Relaxed structures: NaTi2Cl6

One point defect at a time was put into NaTi2Cl6: Ti vacancy; Na-on-Ti antisite; O interstitial. The perfect cell has 27 atoms. Its lattice was held, and the atoms relaxed.

NaTi2Cl6 (P-31m), spin-polarized, relaxed in r2SCAN (VASP):
{"group": "P-31m", "cell": {"a": 6.225, "c": 6.289}, "sites": [["Cl", "6k", 0, 0.3463, 0.7243], ["Na", "1a", 0, 0, 0], ["Ti", "2d", "1/3", "2/3", 0.5]]}

A neutral Ti vacancy in NaTi2Cl6 (P-31m), 27-atom cell, spin-polarized, relaxed in r2SCAN (VASP):
{"group": "R32", "cell": {"a": 10.781, "c": 18.867}, "sites": [["Cl", "18f", 0.093, 0.2137, 0.7432], ["Cl", "18f", 0.0984, 0.2334, 0.0758], ["Cl", "18f", 0.1061, 0.2176, 0.404], ["Na", "9e", 0, 0.6672, 0.5], ["Ti", "6c", 0, 0, 0.3318], ["Ti", "9d", 0, 0.3261, 0]]}

A neutral Ti vacancy in NaTi2Cl6 (P-31m), 27-atom cell, spin-polarized, relaxed in PBEsol (VASP) (doubtful: it relaxed to a cell whose proportions differ from the given one's by over 8%):
{"group": "R32", "cell": {"a": 10.385, "c": 19.838}, "sites": [["Cl", "18f", 0.0992, 0.2168, 0.2397], ["Cl", "18f", 0.1004, 0.2299, 0.5725], ["Cl", "18f", 0.1097, 0.2202, 0.9011], ["Na", "9d", 0, 0.6687, 0], ["Ti", "6c", 0, 0, 0.168], ["Ti", "9e", 0, 0.3251, 0.5]]}

A neutral Na-on-Ti antisite in NaTi2Cl6 (P-31m), 27-atom cell, spin-polarized, relaxed in PBEsol (VASP) (doubtful: it relaxed to a cell whose proportions differ from the given one's by over 8%):
{"group": "R32", "cell": {"a": 10.385, "c": 19.838}, "sites": [["Cl", "18f", 0.092, 0.5239, 0.2422], ["Cl", "18f", 0.0987, 0.2147, 0.2389], ["Cl", "18f", 0.1014, 0.8811, 0.9034], ["Na", "3b", 0, 0, 0.5], ["Na", "9d", 0, 0.6584, 0], ["Ti", "6c", 0, 0, 0.1669], ["Ti", "9e", 0, 0.3452, 0.5]]}

A neutral O interstitial in NaTi2Cl6 (P-31m), 27-atom cell, spin-polarized, relaxed in r2SCAN (VASP):
28
Lattice="-3.1123 5.3906 6.2889 -3.1123 -5.3906 6.2889 6.2245 0 6.2889" pbc="T T T"
O -1.189 1.351 2.637
Cl -2.051 -3.498 4.543
Cl -1.925 3.432 4.488
Cl 4.128 0.099 4.554
Cl 1.149 -1.751 4.662
Na -0.025 0.116 6.319
Na 5.757 0.34 6.784
Cl -1.314 -2.166 7.755
Cl 2.481 0.006 7.819
Cl 2.086 3.404 8.148
Cl -3.877 0.032 8.329
Cl -1.019 1.844 8.262
Ti -3.488 -2.41 8.908
Ti -0.046 -3.707 9.255
Ti 3.118 -1.784 9.411
Ti 3.294 1.619 9.49
Ti 0.094 3.688 9.529
Ti -2.96 1.747 9.755
Cl 0.81 -1.591 10.159
Cl -1.969 -3.38 10.754
Cl 1.208 1.921 10.909
Cl 3.774 -0.169 11.117
Cl -2.147 0.212 11.212
Na 0.316 -0.17 12.639
Cl 1.858 -2.463 12.943
Cl -4.046 -0.121 14.223
Cl -0.996 1.859 14.257
Cl 2.14 3.383 14.468

A neutral O interstitial in NaTi2Cl6 (P-31m), 27-atom cell, spin-polarized, relaxed in PBEsol (VASP):
28
Lattice="-2.9979 5.1924 6.6128 -2.9979 -5.1924 6.6128 5.9957 0 6.6128" pbc="T T T"
O -1.142 1.251 2.666
Cl -1.823 3.258 4.616
Cl 4.012 0.073 4.743
Cl -2.021 -3.434 4.796
Cl 1.039 -1.559 4.878
Na -0.074 0.261 6.632
Na 5.577 0.334 7.069
Cl -1.135 -2.037 8.268
Cl 2.253 -0.062 8.312
Cl 1.985 3.281 8.659
Cl -0.969 1.709 8.773
Cl -3.794 0.067 8.853
Ti -3.334 -2.337 9.35
Ti 0.082 -3.587 9.755
Ti 3.006 -1.792 9.901
Ti 3.134 1.511 9.939
Ti -0.025 3.535 10.029
Ti -2.905 1.811 10.243
Cl 0.827 -1.596 10.846
Cl -1.893 -3.287 11.158
Cl 1.111 1.863 11.422
Cl 3.698 -0.165 11.581
Cl -2.063 0.247 11.702
Na 0.25 -0.163 13.251
Cl 1.899 -2.292 13.672
Cl -3.892 -0.125 15.004
Cl -0.91 1.683 15.019
Cl 2.077 3.326 15.24
